CsHgBiF6 (P312)

The starting structure is a calculated one from the Alexandria database (agm005072682).

r2SCAN: meta-GGA DFT, gave the structure
HSE06: hybrid DFT, relaxed for itself
PBEsol: plane-wave DFT, relaxed for itself
r2SCAN+SOC: meta-GGA DFT, relaxed for itself

Computing times, on virtual CPUs of a shared AMD EPYC server
Method | k-points | One run
r2SCAN | 5×5×4 | 43 s on 1 CPU
PBEsol | 5×5×4 | 27 s on 1 CPU
r2SCAN+SOC | 5×5×4 | 50 s on 2 CPUs
HSE06 | 3×3×3 | 55 s on 1 CPU
HISS | 3×3×3 | 67 s on 1 CPU
One run is the wall time to compute the 9-atom cell from scratch, at fixed geometry with those k-points, plus any analysis of its bands, orbitals and charges, which differs between methods. Semilocal runs correct the energies, forces and stresses of HSE06 and HISS for a coarse k-mesh, and a single run's time leaves them out.

The HSE06 k-mesh is coarse, which can put its gap about 0.05 eV off.

The crystal is trigonal (P312). Its primitive cell in fractional coordinates:
a, b, c = 6.269, 6.269, 6.14 Å; α, β, γ = 90°, 90°, 120°
F 0.0059 0.3875 0.6967
F 0.6125 0.6184 0.6967
F 0.3816 0.9941 0.6967
F 0.6125 0.9941 0.3033
F 0.3816 0.3875 0.3033
F 0.0059 0.6184 0.3033
Cs 0 0 0
Hg 0.6667 0.3333 0.5
Bi 0.3333 0.6667 0.5

Cs has 6 F at 3.05 Å; Hg has 6 F at 2.32 Å; Bi has 6 F at 2.27 Å.

Property | r2SCAN | HSE06 | PBEsol | r2SCAN+SOC
Band gap (eV) | 3.87 | 4.93 | 3.39 | 3.70
Formation energy (eV/atom) | −2.317 | −2.225 | −2.165 | −2.247
Volume per atom (Å³) | 23.22 | 23.74 | 23.01 | 23.20
Bulk modulus (GPa) | n/a | 20 | 21 | n/a
Harmonic-mean electron mass (m_e) | n/a | n/a | n/a | 2.947
Long-wavelength refractive index | 1.53 | n/a | 1.57 | n/a

In r2SCAN the gap is nearly direct; the valence edge is mainly F p and Bi s; the conduction edge is mainly Hg s and F p.

At 0 K, r2SCAN finds it unstable, with imaginary vibration at the zone centre (down to 37i cm⁻¹), though HSE06 finds no imaginary vibration at the zone centre.